Ta2W3VC6 (Cm)

Ta2W3VC6 was built from Ta2W3MoC6 (Cm; itself made from WC by substitution) by replacing Mo by V.

We optimised the atoms and lattice with plane-wave PBEsol in VASP, keeping the symmetry. For comparison we relaxed it with the machine-learned potential PET-OMat-S.

Computing times, on virtual CPUs of a shared server
Method | k-points | One run
PBEsol (VASP) | 8×8×5 | 2.7 min on 6 CPUs
r2SCAN (VASP) | 8×8×5 | 2.9 min on 8 CPUs
PET-OMat-S | n/a | under 1 s on 1 CPU
One run is the wall time to compute the 12-atom cell from scratch, at fixed geometry with those k-points, plus any analysis of its bands, orbitals and charges, which differs between methods.

The density of states is a broadened average over interpolated bands, and can be 20% or more from the value at the Fermi level itself. The formation energy's elemental references include diamond-cubic C.

Property | PBEsol | PET-OMat-S
Formation energy (eV/atom) | −0.202 | −0.211
Volume per atom (Å³) | 10.45 | 10.66
Bulk modulus (GPa) | n/a | 329
Density of states within 0.4 eV of E_F (states/eV per atom) | 0.53 | n/a

It has no band gap in PBEsol, and the states at the Fermi level are mainly W d, V d and Ta d.

At 0 K, PET-OMat-S finds no imaginary vibration in a supercell of 48 atoms.

data_Ta2W3VC6
_symmetry_space_group_name_H-M 'Cm'
_symmetry_Int_Tables_number 8
_cell_length_a 5.853
_cell_length_b 5.633
_cell_length_c 7.75
_cell_angle_alpha 90
_cell_angle_beta 100.9
_cell_angle_gamma 90
loop_
_atom_site_label
_atom_site_fract_x
_atom_site_fract_y
_atom_site_fract_z
C1 0.2785 0.2499 0.1137
C2 0.1091 0.2508 0.4352
C3 0.4463 0.2506 0.7855
V1 0.8314 0 0.3271
Ta1 0.6651 0 0.6667
Ta2 0.1676 0 0.6649
W1 0.0003 0 0.0039
W2 0.3328 0 0.3309
W3 0.5019 0 0.0043